Crystal record: Sr3Pb5O8 (I4mm)

Sr3Pb5O8 was modelled from PbO (P4/nmm) by replacing 37.5% of the Pb by Ba in an ordered pattern, then replacing Ba by Sr.

Structure relaxed by r2SCAN in the program VASP. Also run on that structure: the hybrid HSE06 (VASP). Relaxed separately: PBEsol (VASP).

Computing times, on virtual CPUs of a shared Intel Xeon server
Method | k-points | One run
r2SCAN (VASP) | 4×4×4 | 2.9 min on 4 CPUs
PBEsol (VASP) | 4×4×4 | 2.7 min on 2 CPUs
TASK (VASP) | 4×4×4 | 4.5 min on 2 CPUs
DD-r2SCANH (VASP) | 2×2×2 | 3 min on 12 CPUs
HSE06 (VASP) | 2×2×2 | 6.8 min on 8 CPUs
One run is the wall time to compute the 16-atom cell from scratch, at fixed geometry with those k-points, plus any analysis of its bands, orbitals and charges, which differs between methods. One run of DD-r2SCANH (VASP) leaves out the run for its permittivity. Semilocal runs correct the energies, forces and stresses of HSE06 (VASP) for a coarse k-mesh, and a single run's time leaves them out.

A machine-learned potential finds that this structure, once disturbed, distorts and gains at least 25 meV per atom. Spin-orbit coupling is left out of the properties listed below, though the crystal holds Pb. Optical values are for the mean permittivity over polarisations, from direct transitions, broadened by 0.1 eV or more, and lack excitons, local fields and phonons. They have a k-mesh of their own (6×6×6), which can leave them a few per cent off. For HSE06 they come from the transitions of r2SCAN, all moved by the difference between the direct gaps, which can jump by a few tenths of an eV where that gap changes its k-point or its bands. The onset of absorption is not the band gap. In tests on known crystals, it was typically 23% too low in PBEsol and 8% too low in r2SCAN, but 9% too high with the hybrid HSE06. In tests on transparent crystals, the index at 589 nm was typically 11% too high in PBEsol and 6% too high in r2SCAN, and 3 or 4% off with the hybrid HSE06. The HSE06 k-mesh is coarse, which can put its gap about 0.05 eV off.

Property | Method and value
Band gap (eV) | r2SCAN gives 2.10, HSE06 gives 2.58, PBEsol gives 1.81
Formation energy (eV/atom) | r2SCAN gives −1.817, PBEsol gives −1.687
Volume per atom (Å³) | r2SCAN gives 18.85, PBEsol gives 18.35
Onset of strong absorption (10 per μm), in eV | r2SCAN gives 2.66, HSE06 gives 3.17, PBEsol gives 2.28
Reflectance at 589 nm (%) | r2SCAN gives 21.1, HSE06 gives 18.4, PBEsol gives 28.4
Refractive index at 589 nm | r2SCAN gives 2.70, HSE06 gives 2.50, PBEsol gives 3.28

In r2SCAN the gap is indirect; the valence edge is mainly O p and Pb s; the conduction edge is mainly Pb p and O p.

At 0 K, the machine-learned potential SevenNet-l3i5 finds it unstable against strain.

The crystal is tetragonal, I4mm (No. 107), with a = 8.439 Å, c = 8.471 Å. Its sites are O 8d (0, 0.247, 0.981), 8d (0, 0.248, 0.534); Sr 2a (0, 0, 0.828), 4b (0, 1/2, 0.365); Pb 2a (0, 0, 0.404), 8c (0.231, 0.231, 0.120). Sr has 4 O at 2.35 to 2.57 Å; Pb has 4 O at 2.28 to 2.39 Å.